Relaxed structures from a DFT study of H on O's site in SiO2 (P3221)

They can include metastable forms and reference structures, such as a clean host or a free molecule. Learned potentials proposed many of the starting structures, and made any amorphous part.

A periodic cell (HO47Si24, charge -1), relaxed in r2SCAN:
72
Lattice="-4.9196 -8.521 0 -9.8392 0 0 0 0 -10.8317" pbc="T T T"
Si -8.475 -6.188 -10.79
O -9.639 -1.958 -10.253
O -11.968 -6.103 -10.239
O -4.655 -1.539 -10.195
O -7.084 -5.767 -10.086
O -9.496 -6.779 -9.676
O -4.636 -6.682 -9.705
O -2.299 -2.586 -9.715
O -7.108 -2.443 -9.721
Si -8.577 -2.285 -9.087
Si -10.966 -6.548 -9.048
Si -3.715 -2.179 -9.025
Si -5.98 -6.161 -8.915
O -11.484 -7.908 -8.357
O -4.479 -3.436 -8.423
O -6.57 -7.539 -8.251
O -8.956 -3.66 -8.33
O -8.593 -1.055 -8.05
O -3.41 -1.006 -7.954
O -10.892 -5.372 -7.945
Si -5.067 -4.576 -7.305
Si -7.553 -0.088 -7.273
Si -7.481 -8.369 -7.225
Si -10 -4.244 -7.23
O -10.905 -3.027 -6.681
O -13.336 -7.531 -6.486
O -8.506 -7.344 -6.516
O -3.612 -4.763 -6.501
H -5.358 -6.01 -6.371
O -6.066 -3.608 -6.393
O -6.639 -1 -6.306
O -1.634 -0.527 -6.081
O -9.168 -4.867 -5.991
Si -3.737 -6.157 -5.625
Si -6.127 -2.284 -5.479
Si -1.153 -1.943 -5.486
Si -8.632 -6.247 -5.34
O -12.088 -5.999 -4.85
O -4.682 -1.871 -4.864
O -9.535 -1.77 -4.812
O -7.227 -5.976 -4.611
O -4.623 -6.472 -4.259
O -2.17 -2.44 -4.332
O -9.662 -6.814 -4.243
O -7.12 -2.57 -4.222
Si -11.158 -6.55 -3.687
Si -3.63 -2.205 -3.689
Si -6.07 -6.413 -3.575
Si -8.592 -2.317 -3.62
O -11.692 -7.953 -3.079
O -9.186 -3.69 -3.009
O -4.093 -3.562 -2.952
O -6.455 -7.849 -2.924
O -3.551 -0.99 -2.61
O -11.025 -5.501 -2.45
O -6.018 -5.31 -2.385
O -8.554 -1.221 -2.425
Si -7.644 -0.012 -1.857
Si -7.48 -8.481 -1.843
Si -10.098 -4.339 -1.837
Si -5.021 -4.192 -1.792
O -13.475 -7.372 -1.203
O -11.082 -3.225 -1.214
O -8.306 -7.298 -1.126
O -5.928 -3.031 -1.145
O -9.131 -4.884 -0.66
O -4.056 -4.832 -0.667
O -1.73 -0.72 -0.689
O -6.666 -0.56 -0.694
Si -3.611 -6.249 -0.032
Si -1.277 -2.121 -0.039
Si -6.083 -1.898 -0.01

A periodic cell (HO47Si24, charge -1), relaxed in r2SCAN:
72
Lattice="-4.9196 -8.521 0 -9.8392 0 0 0 0 -10.8317" pbc="T T T"
Si -13.49 -6.341 -10.78
Si -6.005 -1.96 -10.818
Si -1.057 -1.607 -10.724
O -7.013 -6.575 -10.319
O -9.284 -1.608 -10.279
O -12.032 -6.044 -10.157
O -4.523 -1.715 -10.238
Si -6.053 -7.792 -9.658
O -4.573 -7.017 -9.652
O -9.551 -6.792 -9.696
O -6.933 -2.44 -9.582
O -2.064 -2.288 -9.585
Si -10.983 -6.511 -9.028
Si -8.44 -2.184 -9.05
Si -3.546 -2.131 -9.005
O -9.066 -3.557 -8.474
O -11.478 -7.872 -8.319
O -4.057 -3.506 -8.332
H -5.814 -5.299 -8.055
O -6.463 -7.783 -8.047
O -10.902 -5.349 -7.907
O -3.603 -0.962 -7.879
O -8.426 -1.123 -7.818
Si -5.077 -4.278 -7.336
Si -10.001 -4.158 -7.307
Si -7.472 -0.002 -7.161
Si -7.569 -8.436 -7.093
O -6.162 -3.236 -6.708
O -10.953 -3.028 -6.653
O -8.53 -7.294 -6.465
O -13.279 -7.402 -6.434
O -4.194 -4.913 -6.119
O -9.069 -4.732 -6.12
O -6.524 -0.698 -6.051
O -1.882 -0.655 -5.871
Si -6.134 -2.164 -5.502
Si -3.639 -6.22 -5.36
Si -8.564 -6.08 -5.404
Si -1.222 -2.034 -5.38
O -4.629 -2.139 -4.942
O -7.081 -5.775 -4.834
O -9.601 -1.781 -4.744
O -12.08 -5.87 -4.63
O -7.144 -2.594 -4.318
O -4.701 -6.712 -4.242
O -9.557 -6.47 -4.195
O -2.167 -2.683 -4.234
Si -6.177 -6.427 -3.658
Si -3.668 -2.442 -3.687
Si -8.556 -2.261 -3.602
Si -11.007 -6.332 -3.5
O -6.894 -7.785 -3.205
O -11.426 -7.785 -2.933
O -4.133 -3.761 -2.886
O -9.078 -3.57 -2.843
O -3.78 -1.148 -2.739
O -8.36 -1.068 -2.541
O -6.083 -5.419 -2.397
O -10.954 -5.271 -2.288
Si -2.775 -0.082 -2.062
Si -12.38 -8.473 -1.825
Si -5.116 -4.314 -1.723
Si -9.934 -4.19 -1.597
O -8.648 -7.604 -1.222
O -13.359 -7.352 -1.211
O -1.659 -0.869 -1.247
O -6.001 -3.1 -1.135
O -10.723 -3.109 -0.763
O -8.861 -5.021 -0.684
O -6.563 -0.595 -0.642
O -4.263 -4.957 -0.518
Si -8.508 -6.469 -0.067

A periodic cell (HO47Si24, atomic moments summing to 0.6 μB), relaxed in r2SCAN:
72
Lattice="-4.9196 -8.521 0 -9.8392 0 0 0 0 -10.8317" pbc="T T T"
Si -11.002 -2.028 -10.806
Si -6.089 -1.985 -10.828
O -7.062 -6.13 -10.22
O -12.02 -5.988 -10.188
O -4.616 -1.782 -10.205
O -9.555 -1.768 -10.146
O -4.597 -6.953 -9.786
O -9.562 -6.788 -9.693
O -2.182 -2.555 -9.662
O -7.077 -2.437 -9.633
Si -6.053 -6.745 -9.089
Si -11.009 -6.511 -9.039
Si -3.649 -2.326 -9.029
Si -8.535 -2.224 -8.983
O -6.609 -8.172 -8.512
O -11.549 -7.882 -8.383
O -4.212 -3.71 -8.405
O -9.023 -3.625 -8.352
O -10.904 -5.397 -7.873
O -3.601 -1.246 -7.819
O -8.481 -1.111 -7.806
H -6.098 -5.133 -7.574
Si -2.625 -0.089 -7.262
Si -12.5 -8.437 -7.199
Si -9.973 -4.262 -7.213
Si -5.121 -4.127 -7.12
O -8.402 -7.363 -6.687
O -13.445 -7.256 -6.625
O -10.92 -3.136 -6.559
O -5.917 -2.838 -6.577
O -9.026 -4.892 -6.063
O -4.167 -4.774 -5.973
O -1.717 -0.644 -6.046
O -6.67 -0.437 -5.961
Si -8.51 -6.298 -5.469
Si -3.634 -6.19 -5.4
Si -1.194 -2.023 -5.394
Si -6.089 -1.814 -5.35
O -7.062 -6.075 -4.799
O -11.996 -6.005 -4.779
O -9.595 -1.756 -4.723
O -4.653 -1.596 -4.659
O -9.534 -6.821 -4.337
O -2.226 -2.544 -4.265
O -7.103 -2.444 -4.261
O -4.608 -6.743 -4.232
Si -10.969 -6.549 -3.651
Si -6.082 -6.552 -3.603
Si -3.656 -2.263 -3.575
Si -8.554 -2.246 -3.591
O -11.472 -7.95 -3.026
O -6.596 -7.944 -2.966
O -9.033 -3.643 -2.951
O -4.23 -3.65 -2.983
O -10.863 -5.446 -2.47
O -6.066 -5.428 -2.438
O -3.513 -1.218 -2.359
O -8.473 -1.13 -2.426
Si -12.417 -8.51 -1.84
Si -9.968 -4.282 -1.798
Si -5.14 -4.271 -1.796
Si -2.597 -0.032 -1.781
O -13.308 -7.299 -1.273
O -8.484 -7.408 -1.187
O -10.912 -3.145 -1.147
O -6.071 -3.123 -1.148
O -9.034 -4.896 -0.631
O -4.203 -4.882 -0.625
O -6.586 -0.595 -0.649
O -1.659 -0.63 -0.61
Si -13.454 -6.268 -0.041
Si -8.538 -6.3 -0.012

A periodic cell (HO107Si54, atomic moments summing to 0.6 μB), relaxed in r2SCAN:
162
Lattice="7.3794 -4.2605 -10.8317 0 8.521 -10.8317 7.3794 4.2605 10.8317" pbc="T T T"
O 8.728 5.496 -17.446
O 5.669 3.641 -16.881
Si 6.211 2.266 -16.237
O 7.669 2.509 -15.596
O 7.697 6.045 -15.08
Si 6.229 6.271 -14.452
Si 8.667 2.007 -14.427
Si 11.144 6.253 -14.449
O 8.149 0.624 -13.78
O 5.704 4.894 -13.8
O 10.609 4.873 -13.808
O 8.728 3.126 -13.264
O 6.278 7.405 -13.301
O 11.206 7.367 -13.281
Si 7.205 0.003 -12.62
Si 4.765 4.28 -12.636
Si 9.67 4.272 -12.635
O 6.272 1.154 -11.981
O 3.825 5.425 -11.996
O 8.734 5.428 -12.012
O 5.702 3.664 -11.472
O 10.599 3.663 -11.459
O 3.247 7.932 -11.491
O 8.143 7.926 -11.488
O 13.056 7.919 -11.469
O 8.119 -0.629 -11.445
Si 6.224 2.283 -10.824
Si 11.13 2.281 -10.821
Si 8.668 6.544 -10.845
Si 13.584 6.537 -10.825
Si 3.757 6.55 -10.836
O 7.692 2.505 -10.194
O 5.22 6.785 -10.201
O 10.128 6.77 -10.201
O 7.711 -2.704 -9.792
O 10.142 1.761 -9.652
O 7.673 6.039 -9.675
O 12.577 6.014 -9.673
O 2.751 6.069 -9.667
O 5.231 1.811 -9.64
Si 6.258 -2.474 -9.097
Si 3.777 2.05 -8.988
Si 8.676 1.987 -9.02
Si 11.112 6.233 -9.035
Si 1.294 6.295 -9.013
Si 6.216 6.283 -9.033
O 13.062 8.892 -8.512
O 8.134 0.603 -8.383
O 10.584 4.839 -8.422
O 5.684 4.907 -8.383
O 3.233 9.157 -8.381
O 8.162 9.155 -8.39
O 6.284 7.399 -7.868
O 3.849 3.149 -7.802
O 8.734 3.094 -7.84
O 11.142 7.306 -7.82
O 1.35 7.415 -7.846
H 6.222 -0.822 -7.582
Si 12.129 8.454 -7.259
Si 4.744 4.346 -7.194
Si 9.667 4.255 -7.225
Si 7.225 8.539 -7.227
Si 2.275 8.576 -7.215
Si 7.215 0.153 -7.121
O 11.269 9.691 -6.676
O 11.195 1.158 -6.569
O 6.418 1.433 -6.56
O 8.738 5.411 -6.59
O 13.661 5.414 -6.573
O 3.783 5.506 -6.614
O 6.285 9.683 -6.592
O 3.26 -0.622 -6.074
O 0.78 3.654 -6.053
O 10.615 3.664 -6.057
O 8.16 7.918 -6.063
O 8.164 -0.519 -5.987
O 5.667 3.839 -5.963
O 3.186 7.981 -6.015
Si 3.785 -2.019 -5.466
Si 8.683 -1.938 -5.413
Si 1.307 2.273 -5.41
Si 11.136 2.283 -5.408
Si 8.673 6.529 -5.422
Si 3.73 6.587 -5.409
Si 6.261 2.472 -5.347
O 5.237 -1.778 -4.808
O 10.156 -1.75 -4.787
O 2.768 2.518 -4.772
O 12.601 2.51 -4.777
O 5.196 6.807 -4.772
O 10.129 6.755 -4.768
O 7.704 2.699 -4.672
O 7.657 6.041 -4.263
O 10.15 10.234 -4.322
O 5.23 10.278 -4.25
O 10.132 1.799 -4.237
O 5.258 1.86 -4.24
O 2.748 6.046 -4.243
O 12.596 6.024 -4.237
Si 3.784 2.029 -3.615
Si 13.599 2.004 -3.61
Si 8.693 2.062 -3.561
Si 6.201 6.288 -3.616
Si 11.136 6.269 -3.6
Si 8.707 10.506 -3.649
O 3.319 0.601 -3.025
O 13.074 0.616 -2.977
O 8.132 0.665 -2.984
O 5.674 4.905 -2.972
O 8.17 9.142 -2.979
O 10.624 4.888 -2.947
O 8.81 11.637 -2.499
O 3.812 3.129 -2.429
O 13.654 3.122 -2.444
O 6.29 7.397 -2.443
O 11.205 7.397 -2.445
O 8.788 3.117 -2.344
Si 2.357 0.011 -1.867
Si 7.207 0.03 -1.819
Si 12.129 0.004 -1.816
Si 4.748 4.284 -1.8
Si 7.23 8.543 -1.806
Si 9.723 4.285 -1.75
O 1.438 1.201 -1.292
O 11.169 1.149 -1.208
O 6.27 1.169 -1.167
O 3.812 5.429 -1.161
O 6.296 9.694 -1.173
O 8.791 5.438 -1.122
O 5.691 3.673 -0.637
O 10.676 3.674 -0.598
O 8.161 7.935 -0.632
Si 1.315 2.232 -0.053
Si 11.153 2.245 -0.017
Si 6.215 2.287 -0.001
Si 8.696 6.566 0.03
O 12.638 2.39 0.591
O 2.75 2.507 0.631
O 7.677 2.519 0.638
O 5.216 6.777 0.643
O 10.145 6.822 0.689
O 7.66 11.037 0.655
O 10.141 1.756 1.145
O 5.216 1.785 1.167
O 7.683 6.052 1.18
Si 3.752 2.018 1.801
Si 8.687 2.012 1.793
Si 6.218 6.28 1.81
O 5.694 4.898 2.455
O 10.642 4.915 2.465
O 8.165 9.165 2.461
O 3.817 3.138 2.965
O 8.768 3.136 2.951
O 6.284 7.398 2.974
Si 4.753 4.277 3.616
Si 9.697 4.275 3.609
Si 7.225 8.538 3.616
O 8.759 5.41 4.263
O 5.688 3.656 4.781
Si 6.222 2.272 5.412
O 7.69 2.5 6.037
O 7.681 6.031 6.583

A periodic cell (HO47Si24, charge +1), relaxed in HSE06:
72
Lattice="-4.9196 -8.521 0 -9.8392 0 0 0 0 -10.8317" pbc="T T T"
Si -8.563 -6.231 -10.822
O -11.973 -6.003 -10.194
O -9.53 -1.796 -10.211
O -4.627 -1.746 -10.207
O -7.103 -5.926 -10.13
O -7.066 -2.553 -9.678
O -2.152 -2.514 -9.703
O -9.526 -6.746 -9.643
O -4.587 -6.664 -9.632
Si -6.063 -6.526 -9.102
Si -3.593 -2.212 -9.076
Si -10.993 -6.514 -9.013
Si -8.53 -2.299 -9.049
O -11.525 -7.901 -8.398
O -9.047 -3.673 -8.385
O -4.137 -3.6 -8.405
O -6.545 -7.734 -8.221
H -5.921 -5.294 -7.973
O -8.455 -1.171 -7.901
O -3.483 -1.087 -7.929
O -10.943 -5.403 -7.847
Si -7.539 -8.492 -7.165
Si -9.995 -4.263 -7.215
Si -4.99 -4.191 -7.212
Si -7.516 -0.045 -7.247
O -13.389 -7.462 -6.568
O -6.037 -3.192 -6.569
O -10.925 -3.11 -6.585
O -8.518 -7.392 -6.539
O -4.171 -5.003 -6.143
O -9.06 -4.883 -6.054
O -6.564 -0.673 -6.107
O -1.689 -0.62 -6.036
Si -13.454 -6.348 -5.416
Si -8.563 -6.259 -5.383
Si -10.989 -2.005 -5.409
Si -6.082 -2.029 -5.406
O -12.012 -6.046 -4.784
O -7.082 -6.033 -4.787
O -9.531 -1.763 -4.779
O -4.606 -1.815 -4.808
O -4.632 -6.784 -4.256
O -9.552 -6.747 -4.214
O -7.081 -2.506 -4.247
O -2.151 -2.502 -4.248
Si -11.021 -6.521 -3.596
Si -6.085 -6.526 -3.612
Si -8.543 -2.266 -3.608
Si -3.606 -2.256 -3.61
O -11.545 -7.898 -2.951
O -6.606 -7.901 -2.966
O -9.059 -3.657 -2.982
O -4.126 -3.64 -2.977
O -5.996 -5.405 -2.456
O -3.558 -1.122 -2.459
O -10.961 -5.397 -2.444
O -8.482 -1.151 -2.445
Si -7.529 -8.518 -1.801
Si -10.008 -4.257 -1.827
Si -5.064 -4.256 -1.825
Si -7.553 -0.011 -1.794
O -10.939 -3.101 -1.209
O -6.001 -3.12 -1.179
O -13.406 -7.394 -1.126
O -8.42 -7.359 -1.122
O -4.128 -4.867 -0.655
O -9.088 -4.866 -0.642
O -6.626 -0.632 -0.63
O -1.675 -0.61 -0.631
Si -13.414 -6.23 -0.021
Si -10.985 -2.01 -0.031
Si -6.085 -2.013 -0.013

A periodic cell (HO47Si24, net moment 1 μB), relaxed in HSE06:
72
Lattice="-4.9196 -8.521 0 -9.8392 0 0 0 0 -10.8317" pbc="T T T"
Si -10.987 -2.02 -10.828
Si -6.095 -2.018 -10.818
O -7.069 -6.182 -10.292
O -12.022 -6.047 -10.212
O -4.64 -1.774 -10.176
O -9.551 -1.78 -10.142
O -4.622 -6.87 -9.706
O -9.562 -6.794 -9.699
O -2.188 -2.53 -9.705
O -7.087 -2.51 -9.646
Si -6.116 -6.712 -9.083
Si -11.013 -6.533 -9.054
Si -8.532 -2.256 -8.988
Si -3.633 -2.308 -9.035
O -6.6 -8.155 -8.498
O -11.528 -7.898 -8.376
O -4.146 -3.7 -8.403
O -9.023 -3.645 -8.343
O -10.928 -5.399 -7.913
O -3.58 -1.245 -7.821
O -8.452 -1.137 -7.825
H -5.924 -5.271 -7.673
Si -2.6 -0.103 -7.253
Si -12.463 -8.484 -7.201
Si -9.987 -4.294 -7.227
Si -5.025 -4.187 -7.131
O -8.395 -7.411 -6.649
O -13.409 -7.327 -6.593
O -10.927 -3.169 -6.568
O -5.911 -2.972 -6.557
O -9.066 -4.952 -6.08
O -1.678 -0.675 -6.06
O -4.06 -4.807 -5.985
O -6.616 -0.527 -6.002
Si -8.522 -6.33 -5.456
Si -3.601 -6.238 -5.397
Si -11.006 -2.054 -5.409
Si -6.056 -1.898 -5.371
O -11.978 -6.065 -4.758
O -7.078 -6.053 -4.805
O -9.554 -1.811 -4.764
O -4.615 -1.673 -4.696
O -9.525 -6.846 -4.305
O -4.623 -6.744 -4.256
O -2.18 -2.557 -4.261
O -7.069 -2.468 -4.255
Si -10.956 -6.565 -3.619
Si -6.087 -6.529 -3.622
Si -8.527 -2.266 -3.609
Si -3.615 -2.285 -3.588
O -6.6 -7.909 -2.972
O -9.001 -3.653 -2.951
O -4.173 -3.662 -2.969
O -11.469 -7.934 -2.948
O -10.863 -5.422 -2.484
O -6.044 -5.404 -2.467
O -8.474 -1.134 -2.465
O -3.489 -1.217 -2.397
Si -9.951 -4.281 -1.81
Si -5.103 -4.28 -1.802
Si -7.524 -0.013 -1.811
Si -2.59 -0.031 -1.804
O -8.523 -7.455 -1.203
O -13.38 -7.373 -1.217
O -10.882 -3.139 -1.158
O -6.025 -3.134 -1.149
O -9.037 -4.927 -0.651
O -4.184 -4.915 -0.639
O -6.631 -0.642 -0.625
O -1.635 -0.629 -0.648
Si -8.558 -6.336 -0.043
Si -3.639 -6.298 -0.019

A periodic cell (HO47Si24, charge -1), relaxed in HSE06:
72
Lattice="-4.9196 -8.521 0 -9.8392 0 0 0 0 -10.8317" pbc="T T T"
Si -8.423 -6.215 -10.773
Si -11.042 -2.136 -10.801
O -11.91 -6.118 -10.262
O -4.627 -1.731 -10.154
O -7.007 -5.85 -10.118
O -9.604 -1.878 -10.126
O -4.58 -6.777 -9.759
O -2.232 -2.696 -9.705
O -7.104 -2.524 -9.729
O -9.446 -6.724 -9.627
Si -10.933 -6.524 -9.045
Si -8.518 -2.283 -9.009
Si -3.649 -2.324 -8.989
Si -5.876 -6.183 -8.935
O -11.43 -7.893 -8.361
O -4.278 -3.636 -8.356
O -8.966 -3.649 -8.283
O -6.491 -7.555 -8.241
O -3.336 -1.072 -7.999
O -10.923 -5.36 -7.926
O -8.42 -1.106 -7.917
Si -7.433 -8.413 -7.271
Si -5.427 -4.42 -7.309
Si -12.428 -8.487 -7.236
Si -9.998 -4.26 -7.202
O -5.947 -2.884 -6.773
O -13.388 -7.337 -6.668
H -6.685 -4.996 -6.678
O -8.483 -7.41 -6.561
O -10.935 -3.093 -6.61
O -4.316 -4.916 -6.152
O -1.607 -0.567 -6.105
O -9.171 -4.922 -5.99
O -6.668 -0.539 -5.989
Si -3.731 -6.239 -5.5
Si -6.093 -1.969 -5.491
Si -1.165 -1.966 -5.455
Si -8.613 -6.312 -5.393
O -12.15 -5.971 -4.76
O -9.553 -1.794 -4.783
O -4.68 -1.699 -4.75
O -7.256 -6.11 -4.566
O -4.722 -6.84 -4.368
O -9.698 -6.852 -4.335
O -7.095 -2.563 -4.348
O -2.2 -2.422 -4.309
Si -11.113 -6.537 -3.663
Si -8.527 -2.328 -3.661
Si -6.089 -6.579 -3.574
Si -3.644 -2.197 -3.634
O -11.6 -7.932 -3.03
O -9.057 -3.707 -3.014
O -4.11 -3.6 -2.997
O -6.487 -7.964 -2.854
O -10.932 -5.45 -2.479
O -5.904 -5.434 -2.452
O -8.446 -1.241 -2.467
O -3.55 -1.094 -2.452
Si -9.979 -4.322 -1.838
Si -4.98 -4.281 -1.824
Si -7.539 -0.069 -1.844
Si -2.567 -0.034 -1.737
O -13.38 -7.449 -1.194
O -10.909 -3.179 -1.193
O -8.335 -7.363 -1.077
O -5.925 -3.174 -1.138
O -9.039 -4.91 -0.671
O -3.984 -4.908 -0.726
O -6.568 -0.675 -0.708
O -1.718 -0.738 -0.571
Si -13.39 -6.307 -0.048
Si -6.045 -2.031 -0.006

A periodic cell (HO47Si24, charge +1), relaxed in DD-RSH-CAM:
72
Lattice="-4.9196 -8.521 0 -9.8392 0 0 0 0 -10.8317" pbc="T T T"
Si -8.574 -6.26 -10.822
O -9.595 -1.812 -10.156
O -12.038 -6.019 -10.14
O -7.163 -5.95 -10.077
O -4.69 -1.762 -10.147
O -2.219 -2.5 -9.755
O -9.589 -6.732 -9.697
O -4.655 -6.648 -9.682
O -7.129 -2.539 -9.728
Si -6.089 -6.509 -9.093
Si -3.607 -2.182 -9.072
Si -11.009 -6.489 -9.012
Si -8.546 -2.271 -9.048
O -11.507 -7.841 -8.341
O -9.029 -3.609 -8.333
O -4.121 -3.533 -8.345
O -6.528 -7.672 -8.169
H -5.894 -5.245 -8.017
O -8.409 -1.122 -7.955
O -3.434 -1.035 -7.983
O -10.898 -5.356 -7.9
Si -7.504 -8.488 -7.172
Si -9.963 -4.263 -7.215
Si -4.958 -4.191 -7.202
Si -7.485 -0.045 -7.245
O -13.34 -7.511 -6.512
O -8.475 -7.443 -6.489
O -10.88 -3.155 -6.532
O -5.99 -3.238 -6.516
O -4.152 -5.066 -6.207
O -6.543 -0.738 -6.164
O -9.041 -4.948 -6.109
O -1.669 -0.679 -6.097
Si -13.474 -6.37 -5.42
Si -8.575 -6.288 -5.388
Si -6.094 -2.055 -5.408
Si -11.004 -2.028 -5.411
O -4.666 -1.826 -4.753
O -12.078 -6.059 -4.735
O -7.145 -6.047 -4.731
O -9.593 -1.777 -4.726
O -4.695 -6.768 -4.314
O -9.616 -6.732 -4.274
O -7.142 -2.488 -4.303
O -2.212 -2.484 -4.302
Si -11.038 -6.494 -3.601
Si -6.098 -6.499 -3.613
Si -8.556 -2.239 -3.609
Si -3.62 -2.229 -3.609
O -11.529 -7.833 -2.897
O -6.586 -7.837 -2.913
O -9.04 -3.595 -2.931
O -4.106 -3.575 -2.919
O -10.916 -5.351 -2.501
O -5.95 -5.358 -2.511
O -8.436 -1.103 -2.498
O -3.513 -1.076 -2.509
Si -7.499 -8.516 -1.803
Si -9.975 -4.26 -1.828
Si -5.033 -4.256 -1.823
Si -7.523 -0.01 -1.795
O -10.893 -3.151 -1.154
O -13.362 -7.442 -1.073
O -8.374 -7.407 -1.065
O -5.953 -3.168 -1.12
O -9.067 -4.932 -0.697
O -4.111 -4.934 -0.706
O -6.608 -0.693 -0.685
O -1.658 -0.673 -0.688
Si -13.432 -6.26 -0.018
Si -11.003 -2.037 -0.029
Si -6.1 -2.037 -0.011

A periodic cell (HO47Si24, charge -1), relaxed in DD-RSH-CAM:
72
Lattice="-4.9196 -8.521 0 -9.8392 0 0 0 0 -10.8317" pbc="T T T"
Si -8.443 -6.249 -10.77
Si -11.049 -2.16 -10.804
O -11.995 -6.123 -10.195
O -7.081 -5.866 -10.06
O -9.669 -1.89 -10.06
O -4.692 -1.739 -10.107
O -4.667 -6.754 -9.811
O -2.298 -2.67 -9.77
O -7.17 -2.499 -9.782
O -9.522 -6.711 -9.686
Si -10.958 -6.489 -9.042
Si -8.533 -2.251 -9.007
Si -3.661 -2.292 -8.997
Si -5.915 -6.175 -8.941
O -11.423 -7.817 -8.299
O -4.259 -3.586 -8.334
O -6.491 -7.518 -8.196
O -8.943 -3.578 -8.231
O -10.874 -5.299 -7.985
O -8.367 -1.06 -7.966
O -3.301 -1.041 -8.049
Si -7.406 -8.426 -7.275
Si -5.362 -4.407 -7.304
Si -12.405 -8.479 -7.229
Si -9.957 -4.26 -7.207
O -5.901 -2.927 -6.713
O -13.362 -7.38 -6.61
H -6.593 -5.033 -6.645
O -8.436 -7.473 -6.509
O -10.889 -3.151 -6.548
O -4.24 -4.951 -6.214
O -1.579 -0.636 -6.174
O -9.131 -4.989 -6.064
O -6.655 -0.587 -6.03
Si -3.74 -6.255 -5.499
Si -6.11 -1.989 -5.481
Si -1.181 -1.994 -5.459
Si -8.627 -6.348 -5.403
O -12.212 -5.998 -4.701
O -9.622 -1.804 -4.727
O -4.757 -1.708 -4.678
O -7.327 -6.135 -4.523
O -9.767 -6.84 -4.41
O -4.795 -6.797 -4.425
O -7.165 -2.544 -4.398
O -2.27 -2.396 -4.369
Si -11.122 -6.517 -3.664
Si -8.549 -2.298 -3.66
Si -6.114 -6.535 -3.586
Si -3.659 -2.163 -3.631
O -11.577 -7.872 -2.97
O -9.038 -3.645 -2.965
O -4.087 -3.526 -2.929
O -6.469 -7.878 -2.805
O -10.877 -5.41 -2.538
O -5.885 -5.359 -2.533
O -8.409 -1.191 -2.519
O -3.49 -1.041 -2.505
Si -9.94 -4.329 -1.841
Si -4.96 -4.276 -1.829
Si -7.507 -0.072 -1.841
Si -2.524 -0.029 -1.741
O -13.335 -7.51 -1.125
O -10.852 -3.24 -1.129
O -5.883 -3.226 -1.073
O -8.288 -7.424 -1.009
O -3.989 -4.988 -0.79
O -6.543 -0.741 -0.765
O -9.007 -4.984 -0.732
O -1.669 -0.801 -0.651
Si -13.422 -6.337 -0.045
Si -6.061 -2.056 -0.005

A periodic cell (HO47Si24, net moment 1 μB), relaxed in HSE06:
72
Lattice="-4.9196 -8.521 0 -9.8392 0 0 0 0 -10.8317" pbc="T T T"
Si -1.162 -2.013 -10.809
O -7.07 -6.224 -10.342
O -12.031 -6.031 -10.188
O -4.633 -1.816 -10.182
O -9.558 -1.768 -10.14
O -4.627 -6.894 -9.719
O -9.566 -6.812 -9.724
O -7.091 -2.499 -9.663
O -2.185 -2.528 -9.671
Si -6.131 -6.743 -9.118
Si -11.003 -6.531 -9.053
Si -3.644 -2.336 -9.021
Si -8.529 -2.24 -8.994
O -6.627 -8.183 -8.527
O -11.517 -7.892 -8.368
O -4.15 -3.73 -8.382
O -9.007 -3.63 -8.346
O -10.887 -5.401 -7.913
O -3.611 -1.254 -7.815
O -8.444 -1.124 -7.828
H -5.982 -5.214 -7.549
Si -2.618 -0.114 -7.264
Si -12.465 -8.466 -7.199
Si -9.955 -4.29 -7.227
Si -5.039 -4.182 -7.101
O -8.39 -7.409 -6.657
O -13.416 -7.3 -6.611
O -10.905 -3.177 -6.566
O -5.896 -2.93 -6.566
O -9.023 -4.943 -6.086
O -1.685 -0.683 -6.08
O -4.071 -4.79 -5.951
O -6.63 -0.501 -5.986
Si -8.501 -6.328 -5.46
Si -3.602 -6.231 -5.394
Si -11.008 -2.056 -5.416
Si -6.061 -1.876 -5.367
O -11.969 -6.07 -4.776
O -7.055 -6.079 -4.802
O -9.57 -1.784 -4.751
O -4.63 -1.652 -4.672
O -9.513 -6.824 -4.308
O -2.197 -2.568 -4.285
O -7.086 -2.463 -4.269
O -4.605 -6.764 -4.248
Si -10.949 -6.554 -3.628
Si -6.07 -6.551 -3.614
Si -3.621 -2.296 -3.59
Si -8.535 -2.25 -3.607
O -11.45 -7.928 -2.957
O -6.585 -7.933 -2.967
O -4.181 -3.677 -2.981
O -9.018 -3.632 -2.945
O -10.875 -5.408 -2.493
O -6.04 -5.428 -2.458
O -8.461 -1.12 -2.462
O -3.468 -1.25 -2.385
Si -9.965 -4.271 -1.808
Si -5.104 -4.292 -1.806
Si -7.499 -0.005 -1.816
Si -2.593 -0.042 -1.804
O -8.548 -7.461 -1.244
O -13.348 -7.365 -1.214
O -6.033 -3.144 -1.164
O -10.893 -3.134 -1.141
O -9.046 -4.932 -0.659
O -4.184 -4.914 -0.635
O -6.599 -0.642 -0.639
O -1.658 -0.618 -0.621
Si -8.57 -6.351 -0.072
Si -3.637 -6.296 -0.014
Si -6.088 -2.027 0
